Computed properties of PbSiCl6 (C2)

The starting structure is that of AlCl3 (C2/m), with Al replaced by equal parts of Pb and Si in one ordered arrangement.

VASP relaxed the cell in PBE+D3(BJ), with PBE PAW potentials (Si, Cl, Pb_d), a 450 eV cutoff, Gaussian smearing of 0.02 eV. That geometry also served for the hybrid HSE06@PBE (GPAW). A copy was also relaxed with the machine-learned potential MACE-MPA-0+D3(BJ).

Computing times, on virtual CPUs of a shared server
Method | k-points | One run
PBE+D3(BJ) (VASP) | 4×4×4 | not given
LAK (VASP) | 4×4×4 | not given
HSE06@PBE (GPAW) | 3×3×2 | 92 s on 2 CPUs
MACE-MPA-0+D3(BJ) | n/a | under 1 s on 1 CPU
One run is the wall time to compute the 8-atom cell from scratch, at fixed geometry with those k-points, plus any analysis of its bands, orbitals and charges, which differs between methods.

A machine-learned potential finds that this structure, once disturbed, distorts and gains at least 19 meV per atom. The HSE06@PBE k-mesh misses a band edge, which was reached by a step of 0.12 eV along the PBE+D3(BJ) bands. Spin-orbit coupling is left out of the properties listed below, though the crystal holds Pb. In PBE+D3(BJ), the conduction edge lies off the points of symmetry and was only roughly located, which at times puts the electron mass 10% or more off.

The crystal is monoclinic (C2). Its primitive cell in POSCAR format:
PbSiCl6
1.0
3.3423 -5.9931 0.0002
3.3423 5.9931 0.0002
-2.3951 0 5.5979
Si Cl Pb
1 6 1
Direct
0.8348 0.1652 0
0.7435 0.8188 0.7523
0.1812 0.2565 0.2477
0.6385 0.9598 0.2146
0.0402 0.3615 0.7854
0.4928 0.0919 0.7576
0.9081 0.5072 0.2424
0.1609 0.8391 0

Property | PBE+D3(BJ) | HSE06@PBE | MACE-MPA-0+D3(BJ)
Band gap (eV) | 3.43 | 4.57 | n/a
Formation energy (eV/atom) | −1.157 | n/a | −1.250
Volume per atom (Å³) | 28.03 | n/a | 29.10
Harmonic-mean electron mass (m_e) | 1.657 | n/a | n/a

In PBE+D3(BJ) the gap is indirect; the valence edge is mainly Cl p; the conduction edge is mainly Cl p and Si s.

At 0 K, MACE-MPA-0+D3(BJ) finds it unstable, with imaginary vibration at the zone centre (down to 42i cm⁻¹).